Tetragonal NbTiSi from first principles

NbTiSi was built from ZrTiSi (I4/mmm) by replacing Zr by Nb.

Structure relaxed by r2SCAN in our DFT code. Relaxed separately: the hybrid HSE06 (our DFT code), PBEsol (our DFT code) and the machine-learned potential PET-OMat-S.

Computing times, on virtual CPUs of a shared AMD EPYC server
Method | k-points | One run
r2SCAN (our DFT code) | 9×9×9 | 31 s on 1 CPU
PBEsol (our DFT code) | 9×9×9 | 25 s on 1 CPU
r2SCAN+rVV10 (VASP) | 9×9×9 | not given
mBEEF (VASP) | 9×9×9 | not given
HSE06 (our DFT code) | 7×7×7 | 30 s on 4 CPUs
PET-OMat-S | n/a | under 1 s on 1 CPU
One run is the wall time to compute the 6-atom cell from scratch, at fixed geometry with those k-points, plus any analysis of its bands, orbitals and charges, which differs between methods.

HSE06 tends to make a metal's bands too wide and its moments too large, so a GGA is often nearer to measurement. The density of states is a broadened average over interpolated bands, and can be 20% or more from the value at the Fermi level itself.

The crystal is tetragonal (I4/mmm). Its primitive cell in POSCAR format:
NbTiSi
1.0
0 -3.6245 0
-3.6245 0 0
1.8122 -1.8122 -7.1917
Si Ti Nb
2 2 2
Direct
0.3659 0.6341 0.2681
0.6341 0.3659 0.7319
0.5 0 0
0 0.5 0
0.1809 0.8191 0.6382
0.8191 0.1809 0.3618

Property | Method and value
Formation energy (eV/atom) | r2SCAN gives −0.662, HSE06 gives −0.696, PBEsol gives −0.676, PET-OMat-S gives −0.623
Volume per atom (Å³) | r2SCAN gives 15.75, HSE06 gives 15.59, PBEsol gives 15.42, PET-OMat-S gives 15.91
Bulk modulus (GPa) | PBEsol gives 176, PET-OMat-S gives 158
Density of states at E_F (states/eV per atom) | r2SCAN gives 0.60, HSE06 gives 0.44, PBEsol gives 0.66
Shear modulus (GPa) | PBEsol gives 89, PET-OMat-S gives 91
Debye temperature from elasticity (K) | PBEsol gives 510, PET-OMat-S gives 518
Highest phonon at Γ (cm⁻¹) | r2SCAN gives 401, HSE06 gives 419, PBEsol gives 401, PET-OMat-S gives 382

It has no band gap in r2SCAN, and the states at the Fermi level are mainly Ti d and Nb d. It has none in HSE06 either.

At 0 K, r2SCAN finds no imaginary vibration at the zone centre.